Crystal record: ScGaInN3 (Pc)

This crystal was derived from Ga2AlN3 (P3m1; itself made from GaN by substitution) by replacing Al by In, then making a 2 + 2 superlattice of Ga and Sc (11-20) planes (on the ordered crystal's own axes).

Method
PBEsol: plane-wave DFT (VASP), gave the structure
HSEsol: hybrid DFT (VASP), at the PBEsol geometry
SevenNet-l3i5+D3(BJ): machine-learned potential, relaxed for itself

Computing times, on virtual CPUs of a shared server
Method | k-points | One run
PBEsol (VASP) | 3×3×2 | 6.2 min on 2 CPUs
HSEsol (VASP) | 2×2×1 | 7.1 min on 6 CPUs
SevenNet-l3i5+D3(BJ) | n/a | 1.5 s on 1 CPU
One run is the wall time to compute the 24-atom cell from scratch, at fixed geometry with those k-points, plus any analysis of its bands, orbitals and charges, which differs between methods.

Structure
Monoclinic, Pc (No. 7), with a = 8.222 Å, b = 6.818 Å, c = 5.837 Å, β = 90.3°
N 2a (0.082, 0.134, 0.156), 2a (0.085, 0.613, 0.179), 2a (0.401, 0.135, 0.817), 2a (0.402, 0.389, 0.348), 2a (0.758, 0.125, 0.496), 2a (0.771, 0.376, 0.001)
In 2a (0.665, 0.130, 0.833), 2a (0.665, 0.379, 0.333)
Sc 2a (0.006, 0.131, 0.500), 2a (0.332, 0.133, 0.163)
Ga 2a (0.008, 0.379, 0.003), 2a (0.325, 0.619, 0.172)

Sc has 4 N at 2.04 to 2.14 Å; In has 4 N at 2.11 to 2.17 Å; Ga has 4 N at 1.95 to 2.00 Å.

Properties
Band gap (eV): PBEsol gives 1.26, HSEsol gives 2.34
Formation energy (eV/atom): PBEsol gives −0.732, SevenNet-l3i5+D3(BJ) gives −0.745
Volume per atom (Å³): PBEsol gives 13.63, SevenNet-l3i5+D3(BJ) gives 13.80
Bulk modulus (GPa): SevenNet-l3i5+D3(BJ) gives 149
Harmonic-mean electron mass (m_e): PBEsol gives 0.214

In PBEsol the gap is direct in this ordered cell; the valence edge is mainly N p.

Stability
At 0 K, SevenNet-l3i5+D3(BJ) finds no imaginary vibration at the zone centre.